Trigonal YZrTiNi9 from first principles

This crystal was built from YZr2Ni9 (R-3m) by replacing 50% of the Zr by Ti in an ordered pattern.

Method
We optimised the atoms and lattice with plane-wave r2SCAN, keeping the symmetry. For comparison we relaxed it with the hybrid HSE06 and PBEsol.

Computing times, on virtual CPUs of a shared AMD EPYC server
Method | k-points | One run
r2SCAN | 8×8×8 | 3.4 min on 1 CPU
PBEsol | 8×8×8 | 2.3 min on 1 CPU
r2SCAN (second run) | 8×8×8 | 2 min on 1 CPU
HSE06 | 8×8×8 | 3.8 min on 16 CPUs
HISS | 8×8×8 | 4.2 min on 16 CPUs
One run is the wall time to compute the 12-atom cell from scratch, at fixed geometry with those k-points, plus any analysis of its bands, orbitals and charges, which differs between methods.

The properties listed below are for a state with no moment on Ni. HSE06 tends to make a metal's bands too wide and its moments too large, so a GGA is often nearer to measurement. The density of states is a broadened average over interpolated bands, and can be 20% or more from the value at the Fermi level itself.

Structure
The crystal is trigonal (R3m). Its primitive cell in POSCAR format:
YZrTiNi9
1.0
-4.8002 0 0
2.4001 -4.1571 0
2.4001 1.3857 7.8193
Ni Y Ti Zr
9 1 1 1
Direct
0.0002 0.5001 0.5002
0.6673 0.3337 0.001
0.3326 0.6663 0.9989
0.3315 0.412 0.7435
0.6705 0.5881 0.2586
0.3315 0.9195 0.7435
0.6705 0.0825 0.2586
0.824 0.412 0.7435
0.1762 0.5881 0.2586
0.0029 0.0015 0.0044
0.2768 0.1384 0.4152
0.716 0.858 0.574

Stability
At 0 K, PBEsol finds no imaginary vibration at the zone centre.

Properties
Formation energy (eV/atom): r2SCAN gives −0.361, HSE06 gives −0.266, PBEsol gives −0.410
Volume per atom (Å³): r2SCAN gives 13.00, HSE06 gives 13.01, PBEsol gives 12.82
Bulk modulus (GPa): r2SCAN gives 181, PBEsol gives 186
Density of states within 0.4 eV of E_F (states/eV per atom): r2SCAN gives 1.03, HSE06 gives 0.63, PBEsol gives 1.07
Shear modulus (GPa): r2SCAN gives 74, PBEsol gives 77
Debye temperature from elasticity (K): r2SCAN gives 430, PBEsol gives 437

It has no band gap in r2SCAN, and the states at the Fermi level are mainly Ni d. It has none in HSE06 or HISS either.